Relaxed structures: Ta3Nb3W2C4

In Ta3Nb3W2C4, one C atom in 16 (next to 3 Nb and 3 W) was replaced by B or P. All runs used one cell of 48 atoms, in which the atoms and the lattice relaxed.

B substituting for C (next to 3 Nb and 3 W) in Ta3Nb3W2C4 (P3m1), 1 in 16, relaxed in r2SCAN:
{"group": "P3m1", "cell": {"a": 6.215, "c": 19.498}, "sites": [["B", "1a", 0, 0, 0.7561], ["C", "1a", 0, 0, 0.0005], ["C", "1a", 0, 0, 0.2446], ["C", "1a", 0, 0, 0.4992], ["C", "3d", 0, 0.5, 0.2446], ["C", "3d", 0.0001, 0.5001, 0.4991], ["C", "3d", 0.0003, 0.5002, 0.7563], ["C", "3d", 0.5001, 0.0001, 0.0005], ["Nb", "1b", "1/3", "2/3", 0.4347], ["Nb", "1b", "1/3", "2/3", 0.6918], ["Nb", "1c", "2/3", "1/3", 0.5631], ["Nb", "3d", 0.1668, 0.3335, 0.5634], ["Nb", "3d", 0.3332, 0.1666, 0.4348], ["Nb", "3d", 0.3361, 0.168, 0.691], ["Ta", "1b", "1/3", "2/3", 0.9366], ["Ta", "1c", "2/3", "1/3", 0.0645], ["Ta", "1c", "2/3", "1/3", 0.3081], ["Ta", "3d", 0.1666, 0.3333, 0.0644], ["Ta", "3d", 0.1667, 0.3333, 0.3082], ["Ta", "3d", 0.3334, 0.1667, 0.9366], ["W", "1b", "1/3", "2/3", 0.1851], ["W", "1c", "2/3", "1/3", 0.8154], ["W", "3d", 0.1684, 0.3368, 0.8163], ["W", "3d", 0.3333, 0.1666, 0.185]]}

B substituting for C (next to 3 Nb and 3 W) in Ta3Nb3W2C4 (P3m1), 1 in 16, relaxed in PBEsol:
{"group": "P3m1", "cell": {"a": 6.181, "c": 19.4}, "sites": [["B", "1a", 0, 0, 0.7556], ["C", "1a", 0, 0, 0.0005], ["C", "1a", 0, 0, 0.2449], ["C", "1a", 0, 0, 0.4993], ["C", "3d", 0, 0.5, 0.2449], ["C", "3d", 0.0001, 0.5001, 0.4993], ["C", "3d", 0.0002, 0.5001, 0.7556], ["C", "3d", 0.5001, 0.0002, 0.0004], ["Nb", "1b", "1/3", "2/3", 0.4352], ["Nb", "1b", "1/3", "2/3", 0.6917], ["Nb", "1c", "2/3", "1/3", 0.5629], ["Nb", "3d", 0.1667, 0.3334, 0.5632], ["Nb", "3d", 0.3333, 0.1666, 0.4352], ["Nb", "3d", 0.3364, 0.1682, 0.6907], ["Ta", "1b", "1/3", "2/3", 0.9366], ["Ta", "1c", "2/3", "1/3", 0.0644], ["Ta", "1c", "2/3", "1/3", 0.3084], ["Ta", "3d", 0.1666, 0.3333, 0.0644], ["Ta", "3d", 0.1667, 0.3333, 0.3085], ["Ta", "3d", 0.3334, 0.1667, 0.9366], ["W", "1b", "1/3", "2/3", 0.1854], ["W", "1c", "2/3", "1/3", 0.8149], ["W", "3d", 0.1687, 0.3374, 0.816], ["W", "3d", 0.3333, 0.1666, 0.1853]]}

B substituting for C (next to 3 Nb and 3 W) in Ta3Nb3W2C4 (P3m1), 1 in 16, relaxed in HSE06:
{"group": "P3m1", "cell": {"a": 6.192, "c": 19.441}, "sites": [["B", "1a", 0, 0, 0.7556], ["C", "1a", 0, 0, 0.0004], ["C", "1a", 0, 0, 0.2448], ["C", "1a", 0, 0, 0.4994], ["C", "3d", 0, 0.5, 0.2448], ["C", "3d", 0.0001, 0.5001, 0.4994], ["C", "3d", 0.0004, 0.5002, 0.7556], ["C", "3d", 0.5001, 0.0002, 0.0004], ["Nb", "1b", "1/3", "2/3", 0.4354], ["Nb", "1b", "1/3", "2/3", 0.6918], ["Nb", "1c", "2/3", "1/3", 0.5629], ["Nb", "3d", 0.1668, 0.3335, 0.5632], ["Nb", "3d", 0.3333, 0.1666, 0.4354], ["Nb", "3d", 0.3362, 0.1681, 0.691], ["Ta", "1b", "1/3", "2/3", 0.9366], ["Ta", "1c", "2/3", "1/3", 0.0643], ["Ta", "1c", "2/3", "1/3", 0.3082], ["Ta", "3d", 0.1666, 0.3332, 0.0643], ["Ta", "3d", 0.1667, 0.3333, 0.3083], ["Ta", "3d", 0.3335, 0.1667, 0.9366], ["W", "1b", "1/3", "2/3", 0.1857], ["W", "1c", "2/3", "1/3", 0.8145], ["W", "3d", 0.1687, 0.3375, 0.8155], ["W", "3d", 0.3332, 0.1666, 0.1856]]}

P substituting for C (next to 3 Nb and 3 W) in Ta3Nb3W2C4 (P3m1), 1 in 16, relaxed in r2SCAN:
{"group": "P3m1", "cell": {"a": 6.25, "c": 19.504}, "sites": [["C", "1a", 0, 0, 0.0014], ["C", "1a", 0, 0, 0.2448], ["C", "1a", 0, 0, 0.4983], ["C", "3d", 0.0008, 0.5004, 0.4981], ["C", "3d", 0.5, 0, 0.2447], ["C", "3d", 0.5004, 0.0009, 0.7561], ["C", "3d", 0.5006, 0.0012, 0.0018], ["Nb", "1b", "1/3", "2/3", 0.434], ["Nb", "1b", "1/3", "2/3", 0.6914], ["Nb", "1c", "2/3", "1/3", 0.562], ["Nb", "3d", 0.1668, 0.3336, 0.5619], ["Nb", "3d", 0.3332, 0.1666, 0.4342], ["Nb", "3d", 0.3494, 0.1747, 0.6875], ["P", "1a", 0, 0, 0.7551], ["Ta", "1b", "1/3", "2/3", 0.9382], ["Ta", "1c", "2/3", "1/3", 0.0654], ["Ta", "1c", "2/3", "1/3", 0.308], ["Ta", "3d", 0.1666, 0.3331, 0.0652], ["Ta", "3d", 0.1667, 0.3334, 0.308], ["Ta", "3d", 0.3343, 0.1672, 0.9379], ["W", "1b", "1/3", "2/3", 0.1855], ["W", "1c", "2/3", "1/3", 0.8156], ["W", "3d", 0.1767, 0.3534, 0.8191], ["W", "3d", 0.333, 0.1665, 0.1856]]}

P substituting for C (next to 3 Nb and 3 W) in Ta3Nb3W2C4 (P3m1), 1 in 16, relaxed in PBEsol:
{"group": "P3m1", "cell": {"a": 6.217, "c": 19.405}, "sites": [["C", "1a", 0, 0, 0.0014], ["C", "1a", 0, 0, 0.2452], ["C", "1a", 0, 0, 0.4984], ["C", "3d", 0.0008, 0.5004, 0.4982], ["C", "3d", 0.5, 0, 0.2451], ["C", "3d", 0.5004, 0.0009, 0.7554], ["C", "3d", 0.5006, 0.0012, 0.0017], ["Nb", "1b", "1/3", "2/3", 0.4345], ["Nb", "1b", "1/3", "2/3", 0.6914], ["Nb", "1c", "2/3", "1/3", 0.5618], ["Nb", "3d", 0.1668, 0.3336, 0.5617], ["Nb", "3d", 0.3332, 0.1666, 0.4347], ["Nb", "3d", 0.3502, 0.1751, 0.6872], ["P", "1a", 0, 0, 0.7547], ["Ta", "1b", "1/3", "2/3", 0.9384], ["Ta", "1c", "2/3", "1/3", 0.0653], ["Ta", "1c", "2/3", "1/3", 0.3083], ["Ta", "3d", 0.1665, 0.3331, 0.0651], ["Ta", "3d", 0.1667, 0.3334, 0.3083], ["Ta", "3d", 0.3342, 0.1671, 0.9379], ["W", "1b", "1/3", "2/3", 0.1859], ["W", "1c", "2/3", "1/3", 0.815], ["W", "3d", 0.1771, 0.3541, 0.8187], ["W", "3d", 0.3331, 0.1665, 0.1859]]}

P substituting for C (next to 3 Nb and 3 W) in Ta3Nb3W2C4 (P3m1), 1 in 16, relaxed in HSE06:
{"group": "P3m1", "cell": {"a": 6.229, "c": 19.438}, "sites": [["C", "1a", 0, 0, 0.0013], ["C", "1a", 0, 0, 0.245], ["C", "1a", 0, 0, 0.4986], ["C", "3d", 0, 0.5, 0.245], ["C", "3d", 0.0008, 0.5004, 0.4984], ["C", "3d", 0.5004, 0.0007, 0.7554], ["C", "3d", 0.5006, 0.0012, 0.0016], ["Nb", "1b", "1/3", "2/3", 0.4347], ["Nb", "1b", "1/3", "2/3", 0.6916], ["Nb", "1c", "2/3", "1/3", 0.5621], ["Nb", "3d", 0.1668, 0.3336, 0.5618], ["Nb", "3d", 0.3333, 0.1666, 0.435], ["Nb", "3d", 0.3497, 0.1748, 0.6877], ["P", "1a", 0, 0, 0.7545], ["Ta", "1b", "1/3", "2/3", 0.938], ["Ta", "1c", "2/3", "1/3", 0.0652], ["Ta", "1c", "2/3", "1/3", 0.3081], ["Ta", "3d", 0.1666, 0.3331, 0.0649], ["Ta", "3d", 0.1667, 0.3334, 0.3081], ["Ta", "3d", 0.3343, 0.1671, 0.9378], ["W", "1b", "1/3", "2/3", 0.1862], ["W", "1c", "2/3", "1/3", 0.8145], ["W", "3d", 0.1767, 0.3534, 0.8182], ["W", "3d", 0.3331, 0.1666, 0.1862]]}
